Relaxed structures: W2Se3Te

In W2Se3Te, one Se atom in 18 (site 1 of 3) was replaced by Cl or I. All runs used one cell of 36 atoms, in which the atoms and the lattice relaxed.

Cl substituting for Se (site 1 of 3) in W2Se3Te (P-3m1), 1 in 18, relaxed in PBE+D3(BJ) (VASP):
{"group": "P31m", "cell": {"a": 5.765, "c": 26.026}, "sites": [["Cl", "1a", 0, 0, 0.6906], ["Se", "1a", 0, 0, 0.1941], ["Se", "1a", 0, 0, 0.5671], ["Se", "2b", "1/3", "2/3", 0.1941], ["Se", "2b", "1/3", "2/3", 0.5655], ["Se", "2b", "1/3", "2/3", 0.6954], ["Se", "3c", 0, 0.3329, 0.8088], ["Se", "3c", 0, 0.3334, 0.3093], ["Se", "3c", 0, 0.3335, 0.9372], ["Te", "1a", 0, 0, 0.0571], ["Te", "2b", "1/3", "2/3", 0.0571], ["Te", "3c", 0, 0.3331, 0.4464], ["W", "1a", 0, 0, 0.373], ["W", "1a", 0, 0, 0.8731], ["W", "2b", "1/3", "2/3", 0.3731], ["W", "2b", "1/3", "2/3", 0.8729], ["W", "3c", 0, 0.3333, 0.1305], ["W", "3c", 0, 0.3401, 0.6302]]}

I substituting for Se (site 1 of 3) in W2Se3Te (P-3m1), 1 in 18, spin-polarized, relaxed in PBE+D3(BJ) (VASP):
{"group": "P31m", "cell": {"a": 5.784, "c": 26.241}, "sites": [["I", "1a", 0, 0, 0.6992], ["Se", "1a", 0, 0, 0.194], ["Se", "1a", 0, 0, 0.5675], ["Se", "2b", "1/3", "2/3", 0.1941], ["Se", "2b", "1/3", "2/3", 0.561], ["Se", "2b", "1/3", "2/3", 0.6924], ["Se", "3c", 0, 0.3333, 0.9395], ["Se", "3c", 0, 0.3336, 0.3083], ["Se", "3c", 0, 0.3345, 0.8125], ["Te", "1a", 0, 0, 0.0585], ["Te", "2b", "1/3", "2/3", 0.0585], ["Te", "3c", 0, 0.3326, 0.4439], ["W", "1a", 0, 0, 0.3712], ["W", "1a", 0, 0, 0.8759], ["W", "2b", "1/3", "2/3", 0.3714], ["W", "2b", "1/3", "2/3", 0.8761], ["W", "3c", 0, 0.3334, 0.1311], ["W", "3c", 0, 0.3557, 0.6264]]}
